Relaxed structures: TiAl5

One point defect at a time was put into TiAl5: Al vacancy (site 1 of 3); Ti vacancy; H interstitial. The perfect cell has 36 atoms. Its lattice was held, and the atoms relaxed.

A neutral Al vacancy (site 1 of 3) in TiAl5 (Cmmm), 36-atom cell, relaxed in r2SCAN:
{"group": "C2/m", "cell": {"a": 11.81, "b": 12.433, "c": 8.679, "beta": 116.97}, "sites": [["Al", "2d", 0, 0.5, 0.5], ["Al", "4g", 0, 0.3326, 0], ["Al", "4h", 0, 0.1673, 0.5], ["Al", "4i", 0.1661, 0, 0.4961], ["Al", "4i", 0.1664, 0.5, 0.9999], ["Al", "8j", 0.0803, 0.1562, 0.2406], ["Al", "8j", 0.082, 0.3374, 0.7491], ["Al", "8j", 0.1669, 0.1662, 0], ["Al", "8j", 0.1669, 0.3314, 0.4998], ["Al", "8j", 0.2494, 0.3377, 0.251], ["Ti", "4i", 0.0837, 0.5, 0.2506], ["Ti", "4i", 0.086, 0, 0.7459], ["Ti", "4i", 0.2455, 0.5, 0.7471]]}

A neutral Al vacancy (site 1 of 3) in TiAl5 (Cmmm), 36-atom cell, relaxed in PBEsol:
{"group": "C2/m", "cell": {"a": 11.791, "b": 12.478, "c": 8.671, "beta": 116.95}, "sites": [["Al", "2d", 0, 0.5, 0.5], ["Al", "4g", 0, 0.3327, 0], ["Al", "4h", 0, 0.1667, 0.5], ["Al", "4i", 0.1657, 0.5, 0], ["Al", "4i", 0.1662, 0, 0.4959], ["Al", "8j", 0.0792, 0.1527, 0.2377], ["Al", "8j", 0.0814, 0.3384, 0.7488], ["Al", "8j", 0.1676, 0.1651, 0.0001], ["Al", "8j", 0.1676, 0.3318, 0.5007], ["Al", "8j", 0.2491, 0.3389, 0.2513], ["Ti", "4i", 0.0838, 0.5, 0.2511], ["Ti", "4i", 0.0869, 0, 0.7457], ["Ti", "4i", 0.2446, 0.5, 0.7471]]}

A neutral Ti vacancy in TiAl5 (Cmmm), 36-atom cell, relaxed in r2SCAN:
{"group": "C2/m", "cell": {"a": 11.81, "b": 12.433, "c": 8.679, "beta": 116.97}, "sites": [["Al", "4g", 0, 0.3328, 0], ["Al", "4h", 0, 0.1583, 0.5], ["Al", "4i", 0.0822, 0, 0.7581], ["Al", "4i", 0.0841, 0.5, 0.2506], ["Al", "4i", 0.2441, 0, 0.2441], ["Al", "8j", 0.0829, 0.3329, 0.7455], ["Al", "8j", 0.0834, 0.1674, 0.251], ["Al", "8j", 0.167, 0.3377, 0.4983], ["Al", "8j", 0.1688, 0.1633, 0.0006], ["Al", "8j", 0.2478, 0.1657, 0.7473], ["Ti", "2d", 0, 0.5, 0.5], ["Ti", "4i", 0.1651, 0.5, 0.9983], ["Ti", "4i", 0.1677, 0, 0.5028]]}

A neutral Ti vacancy in TiAl5 (Cmmm), 36-atom cell, relaxed in PBEsol:
{"group": "C2/m", "cell": {"a": 11.791, "b": 12.478, "c": 8.671, "beta": 116.95}, "sites": [["Al", "4g", 0, 0.3344, 0], ["Al", "4h", 0, 0.1571, 0.5], ["Al", "4i", 0.0818, 0, 0.7587], ["Al", "4i", 0.084, 0.5, 0.2505], ["Al", "4i", 0.2435, 0, 0.2437], ["Al", "8j", 0.083, 0.3335, 0.7455], ["Al", "8j", 0.0833, 0.167, 0.2507], ["Al", "8j", 0.167, 0.339, 0.4984], ["Al", "8j", 0.1684, 0.162, 0.0007], ["Al", "8j", 0.2477, 0.165, 0.7474], ["Ti", "2d", 0, 0.5, 0.5], ["Ti", "4i", 0.1651, 0.5, 0.9984], ["Ti", "4i", 0.1678, 0, 0.5033]]}

A neutral H interstitial in TiAl5 (Cmmm), 36-atom cell, relaxed in r2SCAN:
37
Lattice="-5.9052 -6.2166 0 5.9052 -6.2166 0 -3.9368 0 7.7351" pbc="T T T"
Al -3.937 -8.259 0
Al 3.953 -8.263 0.001
H 1.968 -7.887 0
Ti -1.959 -6.25 0
Ti 1.968 -6.158 0
Al -3.937 -4.238 0
Al -0.031 -4.201 0.002
Ti -0.009 -0.033 0
Al 0.01 -10.364 1.927
Al -1.966 -8.313 1.948
Al -3.936 -6.23 1.933
Al -0.006 -6.223 1.936
Al 3.942 -6.221 1.936
Al -1.981 -4.143 1.932
Al -0.001 -2.097 1.945
Al 1.966 -8.325 1.977
Al 1.97 -4.124 1.951
Al -1.958 -10.436 3.868
Al -3.934 -8.238 3.869
Al 0 -8.243 3.868
Ti -5.905 -6.242 3.868
Ti -1.964 -6.227 3.876
Ti 1.964 -6.227 3.859
Al -3.948 -4.22 3.867
Al 0 -4.215 3.868
Al -1.972 -2.021 3.866
Al -3.925 -10.36 5.803
Al -5.904 -8.314 5.791
Al -1.966 -8.325 5.758
Al -7.875 -6.23 5.802
Al -3.942 -6.221 5.799
Al 0.006 -6.223 5.799
Al -5.915 -4.148 5.808
Al -1.97 -4.124 5.784
Al -3.94 -2.097 5.787
Al -3.953 -8.263 7.734
Al 0.031 -4.201 7.733

A neutral H interstitial in TiAl5 (Cmmm), 36-atom cell, relaxed in PBEsol:
37
Lattice="-5.8953 -6.2388 0 5.8953 -6.2388 0 -3.9302 0 7.7286" pbc="T T T"
Al -3.93 -8.269 0
Al -0.022 -8.28 0
Al 3.953 -8.28 0
H 1.965 -7.926 0
Ti -1.957 -6.27 0.001
Ti 1.965 -6.187 0
Al -3.93 -4.258 0
Al -0.029 -4.234 0.002
Ti -0.008 -0.031 -0.001
Al 0.009 -10.408 1.926
Al -1.965 -8.335 1.948
Al -3.929 -6.249 1.931
Al -0.006 -6.246 1.934
Al 3.935 -6.244 1.933
Al -1.976 -4.164 1.933
Al 1.966 -4.146 1.947
Al 0.001 -2.097 1.943
Al 1.964 -8.348 1.982
Al -1.955 -10.489 3.863
Al -3.931 -8.251 3.865
Al 0 -8.257 3.864
Ti -5.895 -6.263 3.864
Ti -1.962 -6.25 3.874
Ti 1.962 -6.25 3.854
Al -3.94 -4.25 3.865
Al 0 -4.246 3.864
Al -1.965 -2.012 3.863
Al -1.964 -8.348 5.747
Al -3.92 -10.403 5.796
Al -5.896 -8.336 5.785
Al -7.861 -6.249 5.798
Al -3.935 -6.244 5.795
Al 0.006 -6.246 5.794
Al -5.904 -4.169 5.802
Al -1.966 -4.146 5.782
Al -3.93 -2.096 5.78
Al 0.029 -4.234 7.726
